Tetragonal TiMoAl2 from first principles

This crystal was built from TiTaAl2 (I4/mmm; itself made from TiAl by substitution) by replacing Ta by Mo.

How was it computed?
Our DFT code relaxed the cell in PBEsol, with our DFT code's soft PAW datasets, plane waves to 420 eV, Gaussian smearing of 0.1 eV. A copy was also relaxed with the machine-learned potential PET-OMat-S.

Computing times, on virtual CPUs of a shared Intel Xeon (Granite Rapids) server
Method | k-points | One run
PBEsol (our DFT code) | 13×13×13 | 40 s on 1 CPU
r2SCAN (our DFT code) | 13×13×13 | 75 s on 1 CPU
PET-OMat-S | n/a | under 1 s on 1 CPU
One run is the wall time to compute the 4-atom cell from scratch, at fixed geometry with those k-points, plus any analysis of its bands, orbitals and charges, which differs between methods.

A machine-learned potential finds that this structure, once disturbed, distorts and gains at least 7 meV per atom. The plasma energy is the unscreened one, from the bands' slopes on the Fermi surface, which was sampled on a fine grid of its own, and not on the k-mesh. It is not the plasmon's energy, which is shifted by transitions between bands. Among metals that have been measured, Drude fits to optical data mostly come within 10% of such values for simple and noble metals. They are up to about 40% lower for transition metals and their compounds, and lower still for strongly correlated ones. The mean over directions is a root mean square. The product ρλ of resistivity and mean free path follows from the Fermi surface alone, which was sampled on a fine grid of its own, and not on the k-mesh. It assumes one mean free path λ for all electrons, and gives neither ρ nor λ by itself. The smaller it is, the less resistivity a thin film's or wire's surfaces add. As a guide to real films it is rough: among metals that have been measured, fits to resistivity against thickness match it for some, and are larger for most, at times tenfold. The mean over directions is a harmonic one, and can be far from the value in any one direction: here the values in the basal plane and along c differ by a factor of up to 1.5.

Where are the atoms?
The crystal is tetragonal (I4/mmm). Its primitive cell in POSCAR format:
TiMoAl2
1.0
-1.9219 1.9219 4.1108
1.9219 -1.9219 4.1108
1.9219 1.9219 -4.1108
Al Ti Mo
2 1 1
Direct
0.75 0.25 0.5
0.25 0.75 0.5
0 0 0
0.5 0.5 0

What does the calculation predict?
Method | Formation energy (eV/atom) | Volume per atom (Å³) | Drude plasma energy (mean over directions), in eV | Resistivity times mean free path, ρλ (mean over directions), in 10⁻¹⁶ Ω m²
PBEsol | −0.322 | 15.18 | 5.01 | 10.4
PET-OMat-S | −0.312 | 15.59 | n/a | n/a

It has no band gap in PBEsol, and the states at the Fermi level are mainly Ti d and Mo d.

What is known of its stability?
At 0 K, PBEsol finds it unstable against strain, though PBEsol in the program Quantum ESPRESSO finds no imaginary vibration at the zone centre.